Relaxed structures: Au

Films of Au with (111) faces were cut to different thicknesses. Each has the bulk's composition, and bare surfaces. The in-plane lattice was held at the bulk's, and all atoms relaxed.

The (111) surface of Au (Im-3m), 3.7 Å film, relaxed in PBEsol (VASP):
4
Lattice="4.5822 0 0 -2.2911 3.9683 0 0 0 15.806" pbc="T T F"
Au 0 2.646 6.592
Au 2.291 1.323 7.558
Au 0 0 8.248
Au 0 2.646 9.214

The (111) surface of Au (Im-3m), 8.4 Å film, relaxed in PBEsol (VASP):
9
Lattice="4.5822 0 0 -2.2911 3.9683 0 0 0 20.4828" pbc="T T F"
Au 0 2.646 6.814
Au 2.291 1.323 7.318
Au 0 0 8.153
Au 0 2.646 9.509
Au 2.291 1.323 10.241
Au 0 0 10.974
Au 0 2.646 12.329
Au 2.291 1.323 13.164
Au 0 0 13.669

The (111) surface of Au (Im-3m), 13.1 Å film, relaxed in PBEsol (VASP):
14
Lattice="4.5822 0 0 -2.2911 3.9683 0 0 0 25.1595" pbc="T T F"
Au 0 2.646 6.719
Au 2.291 1.323 7.315
Au 0 0 8.171
Au 0 2.646 9.401
Au 2.291 1.323 10.234
Au 0 0 11.122
Au 0 2.646 12.13
Au 2.291 1.323 13.029
Au 0 0 14.038
Au 0 2.646 14.926
Au 2.291 1.323 15.758
Au 0 0 16.989
Au 0 2.646 17.844
Au 2.291 1.323 18.44

The (111) surface of Au (Im-3m), 17.8 Å film, relaxed in PBEsol (VASP):
19
Lattice="4.5822 0 0 -2.2911 3.9683 0 0 0 29.8363" pbc="T T F"
Au 0 2.646 6.734
Au 2.291 1.323 7.312
Au 0 0 8.156
Au 0 2.646 9.414
Au 2.291 1.323 10.237
Au 0 0 11.095
Au 0 2.646 12.146
Au 2.291 1.323 13.069
Au 0 0 13.954
Au 0 2.646 14.918
Au 2.291 1.323 15.882
Au 0 0 16.768
Au 0 2.646 17.691
Au 2.291 1.323 18.742
Au 0 0 19.599
Au 0 2.646 20.423
Au 2.291 1.323 21.681
Au 0 0 22.525
Au 0 2.646 23.102
